Relaxed structures: In2SeS

In In2SeS, one S atom in 8 (site 1 of 2) was replaced by P, As or Sb. All runs used one cell of 32 atoms, in which the atoms and the lattice relaxed.

In2SeS (R3m), relaxed in LDA (CP2K):
{"group": "R3m", "cell": {"a": 3.907, "c": 48.207}, "sites": [["In", "3a", 0, 0, 0.0026], ["In", "3a", 0, 0, 0.0597], ["In", "3a", 0, 0, 0.4964], ["In", "3a", 0, 0, 0.5534], ["S", "3a", 0, 0, 0.4165], ["S", "3a", 0, 0, 0.8062], ["Se", "3a", 0, 0, 0.3087], ["Se", "3a", 0, 0, 0.9141]]}

P substituting for S (site 1 of 2) in In2SeS (R3m), 1 in 8, relaxed in r2SCAN+D3(BJ) (our DFT code):
{"group": "R3m", "cell": {"a": 7.955, "c": 48.697}, "sites": [["In", "3a", 0, 0, 0.002], ["In", "3a", 0, 0, 0.0592], ["In", "3a", 0, 0, 0.4963], ["In", "3a", 0, 0, 0.5537], ["In", "9b", 0.0109, 0.5055, 0.0605], ["In", "9b", 0.1667, 0.3334, 0.8869], ["In", "9b", 0.1667, 0.3335, 0.8296], ["In", "9b", 0.1674, 0.3348, 0.3362], ["P", "3a", 0, 0, 0.4176], ["S", "3a", 0, 0, 0.8073], ["S", "9b", 0.0003, 0.5002, 0.4142], ["S", "9b", 0.1669, 0.3337, 0.1406], ["Se", "3a", 0, 0, 0.3099], ["Se", "3a", 0, 0, 0.9133], ["Se", "9b", 0.0004, 0.5002, 0.9133], ["Se", "9b", 0.001, 0.5005, 0.3092]]}

P substituting for S (site 1 of 2) in In2SeS (R3m), 1 in 8, relaxed in rVV10 (our DFT code):
{"group": "R3m", "cell": {"a": 8.119, "c": 48.566}, "sites": [["In", "3a", 0, 0, 0.004], ["In", "3a", 0, 0, 0.4404], ["In", "3a", 0, 0, 0.4988], ["In", "3a", 0, 0, 0.9455], ["In", "9b", 0.0015, 0.5007, 0.4977], ["In", "9b", 0.1667, 0.3333, 0.3377], ["In", "9b", 0.1667, 0.3334, 0.2791], ["In", "9b", 0.1728, 0.3456, 0.7723], ["P", "3a", 0, 0, 0.081], ["S", "3a", 0, 0, 0.6937], ["S", "9b", 0.0008, 0.5004, 0.6936], ["S", "9b", 0.1669, 0.3338, 0.4184], ["Se", "3a", 0, 0, 0.1914], ["Se", "3a", 0, 0, 0.5854], ["Se", "9b", 0.1671, 0.3342, 0.9188], ["Se", "9b", 0.1672, 0.3344, 0.5255]]}

P substituting for S (site 1 of 2) in In2SeS (R3m), 1 in 8, relaxed in LDA (CP2K):
{"group": "R3m", "cell": {"a": 7.869, "c": 47.371}, "sites": [["In", "3a", 0, 0, 0.4459], ["In", "3a", 0, 0, 0.504], ["In", "3a", 0, 0, 0.9402], ["In", "3a", 0, 0, 0.9983], ["In", "9b", 0.0004, 0.5002, 0.5044], ["In", "9b", 0.0016, 0.5008, 0.9973], ["In", "9b", 0.1667, 0.3334, 0.7795], ["In", "9b", 0.1724, 0.3448, 0.2723], ["P", "3a", 0, 0, 0.5806], ["S", "3a", 0, 0, 0.1943], ["S", "9b", 0.0013, 0.5006, 0.1943], ["S", "9b", 0.1669, 0.3339, 0.9177], ["Se", "3a", 0, 0, 0.0854], ["Se", "3a", 0, 0, 0.6913], ["Se", "9b", 0.1671, 0.3342, 0.4187], ["Se", "9b", 0.1672, 0.3344, 0.0254]]}

As substituting for S (site 1 of 2) in In2SeS (R3m), 1 in 8, relaxed in r2SCAN+D3(BJ) (our DFT code):
{"group": "R3m", "cell": {"a": 7.972, "c": 48.824}, "sites": [["As", "3a", 0, 0, 0.9191], ["In", "3a", 0, 0, 0.0541], ["In", "3a", 0, 0, 0.5018], ["In", "3a", 0, 0, 0.5589], ["In", "3a", 0, 0, 0.997], ["In", "9b", 0.0003, 0.5001, 0.0537], ["In", "9b", 0.0003, 0.5002, 0.9965], ["In", "9b", 0.0074, 0.5037, 0.5599], ["In", "9b", 0.1678, 0.3356, 0.8358], ["S", "3a", 0, 0, 0.3075], ["S", "9b", 0.0002, 0.5001, 0.9138], ["S", "9b", 0.1671, 0.3341, 0.6411], ["Se", "3a", 0, 0, 0.4133], ["Se", "3a", 0, 0, 0.8099], ["Se", "9b", 0.0004, 0.5002, 0.809], ["Se", "9b", 0.001, 0.5005, 0.4133]]}

As substituting for S (site 1 of 2) in In2SeS (R3m), 1 in 8, relaxed in rVV10 (our DFT code):
{"group": "R3m", "cell": {"a": 8.14, "c": 48.686}, "sites": [["As", "3a", 0, 0, 0.0794], ["In", "3a", 0, 0, 0.0031], ["In", "3a", 0, 0, 0.4407], ["In", "3a", 0, 0, 0.499], ["In", "3a", 0, 0, 0.9449], ["In", "9b", 0.0022, 0.5011, 0.4981], ["In", "9b", 0.1668, 0.3337, 0.2791], ["In", "9b", 0.1669, 0.3338, 0.3375], ["In", "9b", 0.1708, 0.3415, 0.7728], ["S", "3a", 0, 0, 0.6936], ["S", "9b", 0.0017, 0.5008, 0.693], ["S", "9b", 0.1668, 0.3336, 0.4188], ["Se", "3a", 0, 0, 0.1914], ["Se", "3a", 0, 0, 0.5855], ["Se", "9b", 0.1669, 0.3338, 0.5257], ["Se", "9b", 0.1676, 0.3351, 0.9187]]}

As substituting for S (site 1 of 2) in In2SeS (R3m), 1 in 8, relaxed in LDA (CP2K):
{"group": "R3m", "cell": {"a": 7.886, "c": 47.477}, "sites": [["As", "3a", 0, 0, 0.421], ["In", "3a", 0, 0, 0.0016], ["In", "3a", 0, 0, 0.0596], ["In", "3a", 0, 0, 0.4967], ["In", "3a", 0, 0, 0.5546], ["In", "9b", 0, 0.5, 0.4957], ["In", "9b", 0.0002, 0.5001, 0.5539], ["In", "9b", 0.008, 0.504, 0.0605], ["In", "9b", 0.1678, 0.3356, 0.3356], ["S", "3a", 0, 0, 0.8059], ["S", "9b", 0.0005, 0.5002, 0.4153], ["S", "9b", 0.1677, 0.3353, 0.1395], ["Se", "3a", 0, 0, 0.3086], ["Se", "3a", 0, 0, 0.9145], ["Se", "9b", 0.0004, 0.5002, 0.3077], ["Se", "9b", 0.0016, 0.5008, 0.9146]]}

Sb substituting for S (site 1 of 2) in In2SeS (R3m), 1 in 8, relaxed in r2SCAN+D3(BJ) (our DFT code):
{"group": "R3m", "cell": {"a": 8.007, "c": 49.239}, "sites": [["In", "3a", 0, 0, 0.055], ["In", "3a", 0, 0, 0.5013], ["In", "3a", 0, 0, 0.5579], ["In", "3a", 0, 0, 0.9985], ["In", "9b", 0.0008, 0.5004, 0.054], ["In", "9b", 0.0014, 0.5007, 0.9972], ["In", "9b", 0.1677, 0.3354, 0.8919], ["In", "9b", 0.1687, 0.3374, 0.835], ["S", "3a", 0, 0, 0.3082], ["S", "9b", 0.167, 0.3341, 0.2462], ["S", "9b", 0.1675, 0.335, 0.6424], ["Sb", "3a", 0, 0, 0.9212], ["Se", "3a", 0, 0, 0.4133], ["Se", "3a", 0, 0, 0.81], ["Se", "9b", 0.0021, 0.501, 0.4133], ["Se", "9b", 0.1671, 0.3341, 0.1418]]}

Sb substituting for S (site 1 of 2) in In2SeS (R3m), 1 in 8, relaxed in rVV10 (our DFT code):
{"group": "R3m", "cell": {"a": 8.176, "c": 49.079}, "sites": [["In", "3a", 0, 0, 0.0563], ["In", "3a", 0, 0, 0.5004], ["In", "3a", 0, 0, 0.5584], ["In", "3a", 0, 0, 0.9988], ["In", "9b", 0.0011, 0.5006, 0.0546], ["In", "9b", 0.0016, 0.5008, 0.9965], ["In", "9b", 0.1671, 0.3341, 0.8924], ["In", "9b", 0.1686, 0.3371, 0.8343], ["S", "3a", 0, 0, 0.3071], ["S", "9b", 0.1669, 0.3339, 0.2469], ["S", "9b", 0.1682, 0.3364, 0.6417], ["Sb", "3a", 0, 0, 0.9226], ["Se", "3a", 0, 0, 0.4146], ["Se", "3a", 0, 0, 0.8085], ["Se", "9b", 0.0035, 0.5017, 0.4146], ["Se", "9b", 0.1671, 0.3341, 0.1404]]}

Sb substituting for S (site 1 of 2) in In2SeS (R3m), 1 in 8, relaxed in LDA (CP2K):
{"group": "R3m", "cell": {"a": 7.919, "c": 47.914}, "sites": [["In", "3a", 0, 0, 0.0016], ["In", "3a", 0, 0, 0.4413], ["In", "3a", 0, 0, 0.4988], ["In", "3a", 0, 0, 0.9443], ["In", "9b", 0.003, 0.5015, 0.441], ["In", "9b", 0.0045, 0.5023, 0.4987], ["In", "9b", 0.167, 0.3341, 0.2792], ["In", "9b", 0.1673, 0.3347, 0.3368], ["S", "3a", 0, 0, 0.6934], ["S", "9b", 0.0002, 0.5001, 0.0855], ["S", "9b", 0.0033, 0.5017, 0.6924], ["Sb", "3a", 0, 0, 0.0778], ["Se", "3a", 0, 0, 0.1912], ["Se", "3a", 0, 0, 0.5855], ["Se", "9b", 0.0014, 0.5007, 0.1928], ["Se", "9b", 0.1682, 0.3364, 0.9187]]}
